Crystal record: NiCo2Pt (I-4m2)

This crystal was derived from IrCo2Pt (I-4m2; itself made from Co by substitution) by replacing Ir by Ni.

We optimised the atoms and lattice with plane-wave PBE in VASP, keeping the symmetry. For comparison we relaxed it with the machine-learned potential PET-OMat-S.

Computing times, on virtual CPUs of a shared server
Method | k-points | One run
PBE (VASP) | 13×13×13 | 2.2 min on 2 CPUs
PET-OMat-S | n/a | under 1 s on 1 CPU
One run is the wall time to compute the 4-atom cell from scratch, at fixed geometry with those k-points, plus any analysis of its bands, orbitals and charges, which differs between methods.

The plasma energy is the unscreened one, from the bands' slopes on the Fermi surface, which was sampled on a fine grid of its own, and not on the k-mesh. It is not the plasmon's energy, which is shifted by transitions between bands. Among metals that have been measured, Drude fits to optical data mostly come within 10% of such values for simple and noble metals. They are up to about 40% lower for transition metals and their compounds, and lower still for strongly correlated ones. The mean over directions is a root mean square. Spin-orbit coupling can matter with Pt: in tests on metals with 5d elements, it lowered the plasma energy by 5% typically and 17% at most. Bulk NiCo2Pt was computed with parallel spins. At its relaxed geometry under PBE, the lower of two antiparallel starts ends about 105 meV per magnetic atom higher, and no other order was tried.

Method | Formation energy (eV/atom) | Spin moment per atom (μB) | Volume per atom (Å³) | Drude plasma energy (mean over directions), in eV
PBE | −0.060 | 1.16 | 12.23 | 5.79
PET-OMat-S | −0.063 | n/a | 12.14 | n/a

It has no band gap in PBE, and the states at the Fermi level are mainly Co d and Ni d.

At 0 K, PET-OMat-S finds no imaginary vibration in a supercell of 32 atoms.

{"space_group": "I-4m2 (No. 119)", "abc_angstrom": [3.685, 3.685, 7.202], "angles": [90, 90, 90], "sites": [["Co", "2a", 0, 0, 0], ["Co", "2c", 0, 0.5, 0.25], ["Ni", "2b", 0, 0, 0.5], ["Pt", "2d", 0.5, 0, 0.25]]}